Computed properties of Hf2MnFeIr2Al2 (P-4m2)

The starting structure is a calculated one from the Open Quantum Materials Database.

How was it computed?
PBEsol: plane-wave DFT (VASP), gave the structure
HSE06: hybrid DFT (our DFT code), at the PBEsol geometry

Computing times, on virtual CPUs of a shared AMD EPYC server
Method | k-points | One run
PBEsol (VASP) | 9×9×6 | not given
SCAN+rVV10 (VASP) | 9×9×6 | not given
r2SCAN+rVV10 (our DFT code) | 9×9×6 | 2.2 min on 1 CPU
HSE06 (our DFT code) | 7×7×5 | 96 s on 8 CPUs
PBEsol+DMFT (w2dynamics) | 10×10×8 | not given
One run is the wall time to compute the 8-atom cell from scratch, at fixed geometry with those k-points, plus any analysis of its bands, orbitals and charges, which differs between methods. DMFT's k-points and times are for primitive cells, which can have fewer atoms, and one run covers its bands and all the iterations of its loop.

The formation energy's elemental references include antiferromagnetic fcc Mn. The anisotropy is the energy with the spins across an axis, as a mean over such directions, less that with them along it. Here that axis is the crystal's main axis of symmetry. It is the spin-orbit part alone, with no dipolar or shape energy, for a perfectly ordered crystal at 0 K, from the magnetic force theorem on a finer k-mesh than the one listed (in the first method, 15×15×11). In tests on 17 metals, PBEsol gave the measured sign for 16, but came within a factor of two for only 10. HSE06 tends to make a metal's bands too wide and its moments too large, so a GGA is often nearer to measurement. Bulk Hf2MnFeIr2Al2 was computed with parallel spins. At its relaxed geometry under PBEsol, the lower of two antiparallel starts ends within 15 meV per magnetic atom, so the true order is left open. A review of the runs doubts the spin moment per atom and formation energy from HSE06 (our DFT code), as the run may have ended in a false, metastable or unconverged electronic or spin state.

Where are the atoms?
The crystal is tetragonal (P-4m2). Its primitive cell in fractional coordinates:
a, b, c = 4.338, 4.338, 6.123 Å; α, β, γ = 90°, 90°, 90°
Al 0 0.5 0.7503
Al 0.5 0 0.2497
Mn 0 0 0
Fe 0.5 0.5 0.5
Hf 0 0.5 0.2515
Hf 0.5 0 0.7485
Ir 0.5 0.5 0
Ir 0 0 0.5

What does the calculation predict?
Property | PBEsol | HSE06
Formation energy (eV/atom) | −0.702 | n/a
Spin moment per atom (μB) | 0.12 | 0.12
Volume per atom (Å³) | 14.40 | n/a
Magnetocrystalline anisotropy (positive for an easy axis), in meV/atom | −0.060 | n/a

It has no band gap in PBEsol. It has none in HSE06 either. r2SCAN+rVV10 in our DFT code disagrees on the spin moment per atom, giving 0.58 μB. SCAN+rVV10 in the program VASP disagrees on the spin moment per atom, giving 0.50 μB. Dynamical mean-field theory (PBEsol+DMFT in w2dynamics; U = 6.6 eV and J = 0.82 eV on Fe d; U = 6 eV and J = 0.76 eV on Mn d) describes the paramagnet at 600 K. Such results depend on U and J. The paramagnet is a metal whose quasiparticles are damped, so its mass enhancement is rough. It has a mass enhancement of 1.9 and unscreened d moments of up to 1.3 μB.

What is known of its stability?
At 0 K, PBEsol in our DFT code finds no imaginary vibration at the zone centre.